Relaxed structures: NiCu2

In NiCu2, one Cu atom in 16 was replaced by Ga or Ge. All runs used one cell of 24 atoms, in which the atoms and the lattice relaxed.

Ga substituting for Cu in NiCu2 (Fm-3m), 1 in 16, spin-polarized, relaxed in PBE (VASP):
{"group": "F-43m", "cell": {"a": 11.018}, "sites": [["Cu", "4a", 0, 0, 0], ["Cu", "4b", 0, 0, 0.5], ["Cu", "4c", 0.25, 0.25, 0.25], ["Cu", "24f", 0, 0, 0.2508], ["Cu", "24g", 0.003, 0.25, 0.25], ["Ga", "4d", 0.25, 0.25, 0.75], ["Ni", "16e", 0.1244, 0.1244, 0.1244], ["Ni", "16e", 0.1261, 0.1261, 0.6261]]}

Ge substituting for Cu in NiCu2 (Fm-3m), 1 in 16, spin-polarized, relaxed in PBE (VASP):
{"group": "F-43m", "cell": {"a": 11.015}, "sites": [["Cu", "4a", 0, 0, 0], ["Cu", "4b", 0, 0, 0.5], ["Cu", "4c", 0.25, 0.25, 0.25], ["Cu", "24f", 0, 0, 0.252], ["Cu", "24g", 0.0048, 0.25, 0.25], ["Ge", "4d", 0.25, 0.25, 0.75], ["Ni", "16e", 0.124, 0.124, 0.124], ["Ni", "16e", 0.1281, 0.1281, 0.6281]]}
